Relaxed structures: HfNb2WC4

In HfNb2WC4, a fraction x of the Nb atoms was replaced by Ta. Every composition used one cell of 8 atoms with 2 of these sites, and the atoms and the lattice relaxed.

HfNb2WC4 (Cm), relaxed in PBEsol (our DFT code):
{"group": "Cm", "cell": {"a": 10.446, "b": 3.148, "c": 5.457, "beta": 100.06}, "sites": [["C", "2a", 0.12, 0.5, 0.8815], ["C", "2a", 0.1236, 0, 0.3669], ["C", "2a", 0.3781, 0, 0.1251], ["C", "2a", 0.3783, 0.5, 0.6272], ["Hf", "2a", 0.2489, 0, 0.7521], ["Nb", "2a", 0.2519, 0.5, 0.2546], ["Nb", "2a", 0.4998, 0, 0.4938], ["W", "2a", 0.4994, 0.5, 0.9989]]}

HfNb2WC4 (Cm), relaxed in vdW-DF2 (VASP):
{"group": "Cm", "cell": {"a": 10.732, "b": 3.232, "c": 5.607, "beta": 100.05}, "sites": [["C", "2a", 0.1206, 0.5, 0.8808], ["C", "2a", 0.1239, 0, 0.3683], ["C", "2a", 0.3777, 0, 0.1249], ["C", "2a", 0.3777, 0.5, 0.627], ["Hf", "2a", 0.249, 0, 0.7538], ["Nb", "2a", 0.2513, 0.5, 0.2571], ["Nb", "2a", 0.4994, 0, 0.4904], ["W", "2a", 0.0004, 0, 0.9977]]}

HfNb2WC4 (Cm), relaxed in HSE06 (our DFT code):
{"group": "Cm", "cell": {"a": 10.464, "b": 3.152, "c": 5.469, "beta": 100.07}, "sites": [["C", "2a", 0.1198, 0.5, 0.8816], ["C", "2a", 0.1238, 0, 0.3671], ["C", "2a", 0.3778, 0, 0.1263], ["C", "2a", 0.3786, 0.5, 0.6256], ["Hf", "2a", 0.2491, 0, 0.7524], ["Nb", "2a", 0.2512, 0.5, 0.2546], ["Nb", "2a", 0.4999, 0, 0.4925], ["W", "2a", 0.4998, 0.5, 0]]}

HfNb2WC4 (Cm), relaxed in vdW-DF-cx (SIESTA):
{"group": "Cm", "cell": {"a": 10.484, "b": 3.159, "c": 5.478, "beta": 100.05}, "sites": [["C", "2a", 0.1202, 0.5, 0.8813], ["C", "2a", 0.1237, 0, 0.3671], ["C", "2a", 0.3779, 0, 0.125], ["C", "2a", 0.3782, 0.5, 0.6271], ["Hf", "2a", 0.2488, 0, 0.7521], ["Nb", "2a", 0.252, 0.5, 0.255], ["Nb", "2a", 0.4997, 0, 0.4934], ["W", "2a", 0.4995, 0.5, 0.999]]}

HfTaNbWC4 (Cm), relaxed in PBEsol (our DFT code):
{"group": "Cm", "cell": {"a": 10.44, "b": 3.146, "c": 5.452, "beta": 100.05}, "sites": [["C", "2a", 0.1206, 0.5, 0.8832], ["C", "2a", 0.125, 0, 0.3659], ["C", "2a", 0.3766, 0, 0.1264], ["C", "2a", 0.3776, 0.5, 0.6248], ["Hf", "2a", 0.249, 0, 0.7523], ["Nb", "2a", 0.0006, 0.5, 0.495], ["Ta", "2a", 0.2522, 0.5, 0.2546], ["W", "2a", 0.4984, 0.5, 0.9978]]}

HfTaNbWC4 (Cm), relaxed in vdW-DF2 (VASP):
{"group": "Cm", "cell": {"a": 10.728, "b": 3.23, "c": 5.6, "beta": 100.06}, "sites": [["C", "2a", 0.1233, 0, 0.3759], ["C", "2a", 0.124, 0.5, 0.8734], ["C", "2a", 0.3744, 0.5, 0.6332], ["C", "2a", 0.3786, 0, 0.1171], ["Hf", "2a", 0.2509, 0.5, 0.2458], ["Nb", "2a", 0.4997, 0, 0.5074], ["Ta", "2a", 0.2481, 0, 0.7427], ["W", "2a", 0.001, 0, 0.0045]]}

HfTaNbWC4 (Cm), relaxed in HSE06 (our DFT code):
{"group": "Cm", "cell": {"a": 10.463, "b": 3.152, "c": 5.466, "beta": 100.07}, "sites": [["C", "2a", 0.1204, 0.5, 0.8831], ["C", "2a", 0.125, 0, 0.3662], ["C", "2a", 0.3766, 0, 0.1275], ["C", "2a", 0.3778, 0.5, 0.6235], ["Hf", "2a", 0.2494, 0, 0.7526], ["Nb", "2a", 0.0006, 0.5, 0.4944], ["Ta", "2a", 0.2515, 0.5, 0.2546], ["W", "2a", 0.4987, 0.5, 0.9981]]}

HfTaNbWC4 (Cm), relaxed in vdW-DF-cx (SIESTA):
{"group": "Cm", "cell": {"a": 10.478, "b": 3.157, "c": 5.472, "beta": 100.05}, "sites": [["C", "2a", 0.1208, 0.5, 0.8833], ["C", "2a", 0.1253, 0, 0.366], ["C", "2a", 0.3763, 0, 0.1266], ["C", "2a", 0.3774, 0.5, 0.6245], ["Hf", "2a", 0.249, 0, 0.7523], ["Nb", "2a", 0.0006, 0.5, 0.4948], ["Ta", "2a", 0.2522, 0.5, 0.255], ["W", "2a", 0.4984, 0.5, 0.9976]]}

HfTa2WC4 (Cm), relaxed in PBEsol (our DFT code):
{"group": "Cm", "cell": {"a": 10.428, "b": 3.145, "c": 5.455, "beta": 100.08}, "sites": [["C", "2a", 0.1205, 0.5, 0.8803], ["C", "2a", 0.1238, 0, 0.3687], ["C", "2a", 0.3769, 0, 0.1285], ["C", "2a", 0.3786, 0.5, 0.6228], ["Hf", "2a", 0.2501, 0, 0.7524], ["Ta", "2a", 0.0008, 0.5, 0.496], ["Ta", "2a", 0.2496, 0.5, 0.2517], ["W", "2a", 0.4995, 0.5, 0.9997]]}

HfTa2WC4 (Cm), relaxed in vdW-DF2 (VASP):
{"group": "Cm", "cell": {"a": 10.703, "b": 3.227, "c": 5.615, "beta": 100.07}, "sites": [["C", "2a", 0.1214, 0.5, 0.8784], ["C", "2a", 0.1244, 0, 0.3717], ["C", "2a", 0.3761, 0, 0.1294], ["C", "2a", 0.3783, 0.5, 0.6212], ["Hf", "2a", 0.251, 0, 0.7525], ["Ta", "2a", 0.0002, 0.5, 0.4945], ["Ta", "2a", 0.2465, 0.5, 0.2487], ["W", "2a", 0.0021, 0, 0.0037]]}

HfTa2WC4 (Cm), relaxed in HSE06 (our DFT code):
{"group": "Cm", "cell": {"a": 10.451, "b": 3.149, "c": 5.477, "beta": 100.08}, "sites": [["C", "2a", 0.1205, 0.5, 0.8797], ["C", "2a", 0.1241, 0, 0.3698], ["C", "2a", 0.3767, 0, 0.1295], ["C", "2a", 0.3788, 0.5, 0.6213], ["Hf", "2a", 0.2506, 0, 0.7521], ["Ta", "2a", 0.0008, 0.5, 0.4956], ["Ta", "2a", 0.2477, 0.5, 0.2493], ["W", "2a", 0.0009, 0, 0.0027]]}

HfTa2WC4 (Cm), relaxed in vdW-DF-cx (SIESTA):
{"group": "Cm", "cell": {"a": 10.462, "b": 3.155, "c": 5.475, "beta": 100.08}, "sites": [["C", "2a", 0.1208, 0.5, 0.8799], ["C", "2a", 0.1239, 0, 0.3692], ["C", "2a", 0.3767, 0, 0.1291], ["C", "2a", 0.3786, 0.5, 0.6221], ["Hf", "2a", 0.2503, 0, 0.7522], ["Ta", "2a", 0.0009, 0.5, 0.496], ["Ta", "2a", 0.2493, 0.5, 0.2512], ["W", "2a", 0.4997, 0.5, 0.0001]]}
